Relaxed structures: In3AlO6

One point defect at a time was put into In3AlO6: In-on-Al antisite; In vacancy (site 2 of 3); Al-on-In antisite (site 2 of 3). The perfect cell has 40 atoms. Its lattice was held, and the atoms relaxed.

A neutral In-on-Al antisite in In3AlO6 (R3), 40-atom cell, relaxed in PBE (VASP):
{"group": "R3", "cell": {"a": 10.784, "c": 14.262}, "sites": [["Al", "9b", 0.0011, 0.5009, 0.8497], ["In", "3a", 0, 0, 0.142], ["In", "3a", 0, 0, 0.3569], ["In", "3a", 0, 0, 0.633], ["In", "3a", 0, 0, 0.8547], ["In", "9b", 0.0009, 0.4996, 0.3586], ["In", "9b", 0.0072, 0.5024, 0.142], ["In", "9b", 0.1688, 0.8289, 0.971], ["O", "9b", 0.0068, 0.3638, 0.7588], ["O", "9b", 0.018, 0.6673, 0.2461], ["O", "9b", 0.0237, 0.8284, 0.0891], ["O", "9b", 0.0238, 0.1674, 0.2495], ["O", "9b", 0.15, 0.4796, 0.2479], ["O", "9b", 0.1502, 0.1469, 0.7485], ["O", "9b", 0.1688, 0.4811, 0.5859], ["O", "9b", 0.1758, 0.6982, 0.0906]]}

A neutral In vacancy (site 2 of 3) in In3AlO6 (R3), 40-atom cell, spin-polarized, relaxed in PBE (VASP):
{"group": "R3", "cell": {"a": 10.784, "c": 14.262}, "sites": [["Al", "3a", 0, 0, 0.8504], ["Al", "9b", 0.0001, 0.4954, 0.8511], ["In", "3a", 0, 0, 0.3305], ["In", "3a", 0, 0, 0.6368], ["In", "9b", 0.0018, 0.5034, 0.1418], ["In", "9b", 0.0031, 0.5007, 0.6321], ["In", "9b", 0.1661, 0.3343, 0.6922], ["O", "9b", 0.0012, 0.1855, 0.5817], ["O", "9b", 0.0054, 0.3595, 0.7589], ["O", "9b", 0.0068, 0.8632, 0.7587], ["O", "9b", 0.0221, 0.1797, 0.2516], ["O", "9b", 0.0232, 0.6684, 0.2493], ["O", "9b", 0.0326, 0.8091, 0.0905], ["O", "9b", 0.1657, 0.0231, 0.9173], ["O", "9b", 0.1781, 0.6974, 0.0883]]}

A neutral Al-on-In antisite (site 2 of 3) in In3AlO6 (R3), 40-atom cell, relaxed in PBE (VASP):
{"group": "R3", "cell": {"a": 10.784, "c": 14.262}, "sites": [["Al", "3a", 0, 0, 0.1524], ["Al", "3a", 0, 0, 0.8479], ["Al", "9b", 0.0084, 0.5043, 0.848], ["In", "3a", 0, 0, 0.3597], ["In", "3a", 0, 0, 0.6348], ["In", "9b", 0.1647, 0.3339, 0.9678], ["In", "9b", 0.1658, 0.3334, 0.4763], ["In", "9b", 0.168, 0.8267, 0.6934], ["O", "9b", 0.0054, 0.3634, 0.7551], ["O", "9b", 0.0078, 0.8622, 0.756], ["O", "9b", 0.0152, 0.1557, 0.2442], ["O", "9b", 0.0181, 0.6679, 0.2484], ["O", "9b", 0.0205, 0.8472, 0.0956], ["O", "9b", 0.1458, 0.4757, 0.2478], ["O", "9b", 0.1657, 0.0193, 0.9135], ["O", "9b", 0.1682, 0.6974, 0.0889]]}
